SrGe3Te4 (Pm)

This crystal was derived from BaGe3Se4 (Pm) by replacing Se by Te, then replacing Ba by Sr.

The geometry is from HSE06 (VASP, 520 eV cutoff) under symmetry constraints. Values from r2SCAN (VASP) and the machine-learned potential MACE-MPA-0 follow a separate relaxation.

Computing times, on virtual CPUs of a shared Intel Xeon server
Method | k-points | One run
HSE06 (VASP) | 3×3×1 | 6.1 min on 1 CPU
r2SCAN (VASP) | 6×6×2 | 3.8 min on 2 CPUs
revTPSS (VASP) | 6×6×2 | 8.2 min on 1 CPU
r2SCAN-L (VASP) | 6×6×2 | 5.1 min on 2 CPUs
SCAN0 (VASP) | 3×3×1 | 3.3 min on 2 CPUs
G0W0@r2SCAN (VASP) | 4×4×1 | 28 min on 16 CPUs
evGW0@r2SCAN (VASP) | 4×4×1 | 11 min on 16 CPUs
MACE-MPA-0 | n/a | under 1 s on 1 CPU
One run is the wall time to compute the 8-atom cell from scratch, at fixed geometry with those k-points, plus any analysis of its bands, orbitals and charges, which differs between methods. Semilocal runs correct the energies, forces and stresses of HSE06 (VASP) for a coarse k-mesh, and a single run's time leaves them out.

Spin-orbit coupling is left out of the properties listed below, though the crystal holds Te. Optical values are for the mean permittivity over polarisations, from direct transitions, broadened by 0.1 eV or more, and lack excitons, local fields and phonons. They have a k-mesh of their own (10×10×4), which can leave them a few per cent off. For HSE06 they come from its own bands, often on a coarser mesh. The onset of absorption is not the band gap. In tests on known crystals, it was typically 23% too low in PBEsol and 8% too low in r2SCAN, but 9% too high with the hybrid HSE06. The HSE06 k-mesh is coarse, which can put its gap about 0.1 eV off.

Band gap (eV): HSE06 gives 0.87, r2SCAN gives 0.69
Formation energy (eV/atom): HSE06 gives −0.482, r2SCAN gives −0.486, MACE-MPA-0 gives −0.474
Volume per atom (Å³): HSE06 gives 30.08, r2SCAN gives 30.62, MACE-MPA-0 gives 30.68
Onset of strong absorption (10 per μm), in eV: HSE06 gives 1.37, r2SCAN gives 1.16
Reflectance at 589 nm (%): HSE06 gives 46.6, r2SCAN gives 46.4
Refractive index at 589 nm: HSE06 gives 4.15, r2SCAN gives 4.08

The self-consistent evGW0@r2SCAN in the program VASP gives a band gap of 0.82 eV. SCAN0 typically makes a semiconductor's gap 0.7 eV too wide. The hybrid SCAN0 in the program VASP disagrees on the band gap, giving 1.62 eV.

At 0 K, PBEsol in the program GPAW finds no imaginary vibration at the zone centre.

The crystal is monoclinic (Pm). Its primitive cell in extended XYZ format, in Å:
8
Lattice="0 -0.6032 4.3942 4.2916 0 0 0 12.7564 0.0222" pbc="T T T"
Ge 0 6.509 1.274
Ge 2.146 3.278 2.642
Ge 2.146 9.705 0.135
Te 0 9.696 1.923
Te 0 3.761 0.847
Te 2.146 0.582 2.319
Te 2.146 6.456 3.878
Sr 0 12.004 4.402